Relaxed structures: Se

The amount of Bi in strained Se was varied, by putting it in place of one Se atom (site 1 of 2) in cells of 24, 12 and 6 atoms. In each cell the atoms and the lattice normal to the strained plane relaxed.

Se (C2), under +2% of biaxial strain in the (11-20) plane, relaxed in PBEsol (VASP):
{"group": "C2", "cell": {"a": 7.172, "b": 3.944, "c": 5.238, "beta": 90.0}, "sites": [["Se", "2a", 0, 0.7489, 0], ["Se", "4c", 0.1194, 0.1255, 0.6654]]}

Bi substituting for Se (site 1 of 2) in Se (C2), under +2% of biaxial strain in the (11-20) plane, 4.17% Bi, relaxed in PBEsol (VASP):
24
Lattice="-5.2384 7.1713 0.0781 -5.2382 -7.1718 0.036 5.1405 0.0271 7.8839" pbc="T T T"
Se -3.578 -0.956 0.516
Se -6.968 0.849 0.513
Se -8.694 -0.838 0.591
Bi -1.739 1.104 0.614
Se -5.299 3.642 1.073
Se -5.268 -3.554 1.154
Se -1.804 -2.688 2.483
Se -3.512 -4.457 2.587
Se -3.566 2.804 2.612
Se -1.788 4.518 2.613
Se -0.153 0.087 2.845
Se -5.243 -0.081 2.922
Se -3.505 -0.948 4.386
Se -1.848 0.822 4.417
Se 1.837 -0.942 4.453
Se -6.981 0.747 4.519
Se -0.089 -3.531 4.994
Se -0.171 3.594 4.996
Se -1.801 -2.668 6.505
Se -3.588 2.708 6.511
Se 1.762 2.751 6.541
Se -1.846 4.47 6.472
Se -5.231 0.008 6.894
Se -0.101 0.024 6.904

Bi substituting for Se (site 1 of 2) in Se (C2), under +2% of biaxial strain in the (11-20) plane, 8.33% Bi, relaxed in PBEsol (VASP):
12
Lattice="-5.1455 -0.0379 -3.8398 -5.3306 0.038 4.0494 -0.095 7.209 4.0013" pbc="T T T"
Se -5.28 0.014 -0.946
Se -6.961 0.834 0.609
Bi -1.734 1.042 0.644
Se -5.277 3.605 1.103
Se -7.086 4.498 2.614
Se -1.847 4.543 2.588
Se -8.715 2.682 2.742
Se -3.593 2.777 2.663
Se -5.203 0.027 2.905
Se -3.452 6.029 4.562
Se -8.803 6.352 4.652
Se -5.566 3.718 5.019

Bi substituting for Se (site 1 of 2) in Se (C2), under +2% of biaxial strain in the (11-20) plane, 16.7% Bi, relaxed in PBEsol (VASP):
6
Lattice="-0.1514 0.0792 3.9702 -0.0757 3.6255 2.0513 -10.4733 0.0085 0.3644" pbc="T T T"
Bi -1.777 1.353 0.849
Se -8.654 2.445 2.809
Se -3.631 2.753 2.847
Se -10.564 0.274 3.32
Se -7.126 0.767 4.556
Se -5.586 3.552 4.96
